Crystal record: Sc5Ga3N8 (P4mm)

This crystal was derived from Sc5Al3N8 (P4mm; itself made from ScN by substitution) by replacing Al by Ga.

How was it computed?
Structure relaxed by HSE06 in our DFT code. Relaxed separately: r2SCAN (our DFT code) and the machine-learned potential PET-MAD-S 1.6.

Computing times, on virtual CPUs of a shared AMD EPYC server
Method | k-points | One run
HSE06 (our DFT code) | 6×6×3 | 46 s on 4 CPUs
r2SCAN (our DFT code) | 6×6×3 | 62 s on 1 CPU
r2SCAN+D3(BJ)-ATM (our DFT code) | 6×6×3 | 29 s on 1 CPU
DD-RSH-CAM (VASP) | 3×3×2 | not given
PET-MAD-S 1.6 | n/a | under 1 s on 1 CPU
One run is the wall time to compute the 16-atom cell from scratch, at fixed geometry with those k-points, plus any analysis of its bands, orbitals and charges, which differs between methods. One run of DD-RSH-CAM (VASP) leaves out the run for its permittivity.

Where are the atoms?
The crystal is tetragonal (P4mm). Its primitive cell in POSCAR format:
Sc5Ga3N8
1.0
4.4365 0 0
0 4.4365 0
0 0 8.6624
N Ga Sc
8 3 5
Direct
0.5 0 0.743
0.5 0.5 0.4871
0 0.5 0.2594
0.5 0 0.2594
0 0 0.0029
0.5 0.5 0.0048
0 0.5 0.743
0 0 0.5013
0.5 0 0.4964
0 0.5 0.4964
0.5 0.5 0.2531
0 0.5 0.0053
0 0 0.7438
0 0 0.2604
0.5 0 0.0053
0.5 0.5 0.7383

What does the calculation predict?
Property | HSE06 | r2SCAN | PET-MAD-S 1.6
Band gap (eV) | 1.44 | 0.78 | n/a
Formation energy (eV/atom) | −1.299 | −1.395 | −1.435
Volume per atom (Å³) | 10.66 | 10.73 | 10.67
Harmonic-mean hole mass (m_e) | n/a | 0.39 | n/a
Highest TO phonon at Γ (cm⁻¹) | n/a | 737 | 725

In HSE06 the gap is direct. SG4 typically makes a semiconductor's gap 1.2 eV too narrow. SG4 in the program VASP disagrees on the band gap, giving 0.27 eV. Local-orbital LDA in the program CP2K disagrees on the band gap, giving 0.28 eV.

What is known of its stability?
At 0 K, PBEsol in our DFT code finds no imaginary vibration at the zone centre, though r2SCAN finds it unstable, with imaginary vibration at the zone centre (down to 83i cm⁻¹).